Computed properties of WMo3Ru4 (P-6m2)

The starting structure is that of MoRu (P-6m2), with 1/4 of the Mo replaced by W in one ordered arrangement.

VASP relaxed the cell in PBE, with PBE PAW potentials (Mo_sv, Ru_pv, W_sv), a 450 eV cutoff, Gaussian smearing of 0.1 eV. A copy was also relaxed with the machine-learned potential MACE-MPA-0.

Computing times, on virtual CPUs of a shared server
Method | k-points | One run
PBE (VASP) | 15×15×2 | 1.9 min on 2 CPUs
MS2 (VASP) | 15×15×2 | 7.6 min on 8 CPUs
MACE-MPA-0 | n/a | under 1 s on 1 CPU
One run is the wall time to compute the 8-atom cell from scratch, at fixed geometry with those k-points, plus any analysis of its bands, orbitals and charges, which differs between methods.

The density of states is a broadened average over interpolated bands, and can be 20% or more from the value at the Fermi level itself.

data_WMo3Ru4
_symmetry_space_group_name_H-M 'P-6m2'
_symmetry_Int_Tables_number 187
_cell_length_a 2.773
_cell_length_b 2.773
_cell_length_c 17.817
_cell_angle_alpha 90
_cell_angle_beta 90
_cell_angle_gamma 120
loop_
_atom_site_label
_atom_site_fract_x
_atom_site_fract_y
_atom_site_fract_z
Mo1 0.6667 0.3333 0.2505
Mo2 0.6667 0.3333 0.5
Ru1 0.3333 0.6667 0.126
Ru2 0.3333 0.6667 0.3753
W1 0.6667 0.3333 0

At 0 K, MACE-MPA-0 finds no imaginary vibration in a supercell of 32 atoms. In PBE it is unstable against its elements.

Property | Method and value
Formation energy (eV/atom) | PBE gives 0.070, MACE-MPA-0 gives 0.078
Volume per atom (Å³) | PBE gives 14.83, MACE-MPA-0 gives 14.93
Bulk modulus (GPa) | MACE-MPA-0 gives 276
Density of states at E_F (states/eV per atom) | PBE gives 0.90

It has no band gap in PBE, and the states at the Fermi level are mainly Ru d and Mo d.